Magnetic moments of Li2CrI6O18 (P3)

The starting structure is that of Li2TiI6O18 (P3), with Ti replaced by Cr.

Method
VASP relaxed the atoms and the lattice in PBE+U, with PBE PAW potentials (Li_sv, O, Cr_pv, I), a 520 eV cutoff, Gaussian smearing of 0.05 eV, U = 3.7 eV on Cr d and 3×3×4 k-points along the computed cell's own vectors. r2SCAN was run once at that geometry, with no U, from the same starting spins. Its potential for Cr has the 3p shell in the core. The spins are collinear and spin–orbit coupling is left out, so no moment has an orbital part. An atom's moment is the part within a sphere round it, so the atoms' moments needn't add up to the cell's. In a test, such moments on V to Ni lay typically 0.2 to 0.4 μB from measured ordered moments.

Computing times, on virtual CPUs of a shared server
Method | k-points | Work | Runs | Total CPU time
PBE+U (VASP) | 3×3×4 | 1 cell of 27 atoms, relaxed | 7 | 2.8 h
r2SCAN (VASP) | 3×3×4 | 1 cell of 27 atoms, fixed geometry | 1 | 71 min
A total includes any relaxation, mostly from another method's geometry, and further runs for band edges, spin states, other properties or references, whose cells and meshes can differ.

The PBE+U formation energy is against the pure elements, each relaxed by the same method but with no U on Cr. It includes the fitted corrections of Wang et al. (2021) that the Materials Project uses: −0.687 eV for each O and −1.999 eV for each Cr. In a test on known compounds, such values lay typically 0.05 eV per atom from measured enthalpies, and over 0.18 in one case of ten. It doesn't show whether the crystal is stable against other compounds.

Results
Net spin moment of the 27-atom cell: PBE+U gives 2.00 μB, r2SCAN gives 2.00 μB
Formation energy: PBE+U gives −1.144 eV/atom
Volume: PBE+U gives 14.91 Å³ per atom

In PBE+U the state given has parallel spins, and a gap at the computed k-points. Its spins started with sizes of 4 μB on Cr. The crystal was relaxed from a start with parallel spins. No other order was tried, so the true one is left open. The relaxation kept the symmetry of the atoms and their starting spins. Any distortions of under 0.02 Å were then averaged out.

Structure
The crystal is trigonal, P3 (No. 143), with a = 9.346 Å, c = 5.322 Å. These and the sites are of the conventional cell, and the computed one has 27 atoms.

Element | Site | Position | Spin moment in PBE+U (μB) | Spin moment in r2SCAN (μB)
Li | 1c | 2/3, 1/3, 0.2542 | 0.00 | 0.00
Li | 1a | 0, 0, 0.7864 | 0.00 | 0.00
O | 3d | 0.5715, 0.1123, 0.5003 | 0.00 | 0.00
O | 3d | 0.0957, 0.2200, 0.0006 | 0.00 | 0.00
O | 3d | 0.1457, 0.5318, 0.1211 | −0.03 | −0.02
O | 3d | 0.2601, 0.4714, 0.5470 | −0.04 | −0.03
O | 3d | 0.4474, 0.1758, 0.0355 | −0.01 | −0.01
O | 3d | 0.2180, 0.1597, 0.5541 | 0.00 | 0.00
Cr | 1b | 1/3, 2/3, 0.3362 | 2.18 | 2.11
I | 3d | 0.0052, 0.3059, 0.2137 | 0.00 | 0.00
I | 3d | 0.6432, 0.0027, 0.6992 | 0.00 | 0.01